Crystal record: CsNaMg2Sb2 (P4mm)

CsNaMg2Sb2 was modelled from CsNaMg2P2 (P4mm) by replacing P by Sb.

How was it computed?
We optimised the atoms and lattice with plane-wave r2SCAN in VASP, keeping the symmetry. We then ran the hybrid HSE06 (VASP) on the result.

Computing times, on virtual CPUs of a shared AMD EPYC server
Method | k-points | One run
r2SCAN (VASP) | 5×5×3 | not given
SCAN (GPAW) | 5×5×3 | 8.8 min on 2 CPUs
M05-2X (VASP) | 3×3×2 | not given
HSE06 (VASP) | 3×3×2 | not given
One run is the wall time to compute the 6-atom cell from scratch, at fixed geometry with those k-points, plus any analysis of its bands, orbitals and charges, which differs between methods.

Spin-orbit coupling is left out of the properties listed below, though the crystal holds Sb. For the thermal conductivity, force constants were fitted to randomly displaced supercells, with k-meshes of their own, for the phonons' Boltzmann equation with three-phonon, four-phonon and isotope scattering. The crystal is perfect, ordered and at its 0 K volume, and conduction and scattering by electrons are left out. With r2SCAN or PBEsol, half of about 90 measured crystals came within a fifth and nine in ten within a factor of 2, not counting the softest and most anharmonic, for which no value is given. Heat that tunnels between modes is added, by Wigner's formula. Where no program gave Born charges under r2SCAN, PBEsol's were used, which in eleven tests changed a value by up to 4%. A random alloy can conduct several times less than an ordered one, and tens of times less if its masses differ widely. A learned potential lacks long-range dipole forces, and is typically 10 to 25% from DFT.

Where are the atoms?
Tetragonal, P4mm (No. 99), with a = 4.745 Å, c = 9.243 Å
Na 1b (1/2, 1/2, 0.356)
Mg 2c (0, 1/2, 0.616)
Sb 1a (0, 0, 0.424), 1b (1/2, 1/2, 0.789)
Cs 1a (0, 0, 0.994)

What does the calculation predict?
Method | Band gap (eV) | Formation energy (eV/atom) | Volume per atom (Å³) | Mean lattice thermal conductivity at 300 K (W/(m K))
r2SCAN | 1.28 | −0.667 | 34.69 | 1.53
HSE06 | 1.41 | n/a | n/a | n/a

In r2SCAN the gap is indirect; the valence edge is mainly Sb p; the conduction edge is mainly Sb s and Na s. M05-2X typically makes a semiconductor's gap 2.1 eV too wide. The hybrid M05-2X in the program VASP disagrees on the band gap, giving 3.42 eV. Local-orbital LDA in the program PySCF disagrees on the band gap, giving 0.67 eV.

What is known of its stability?
At 0 K, PBEsol in the program VASP finds no imaginary vibration at the zone centre.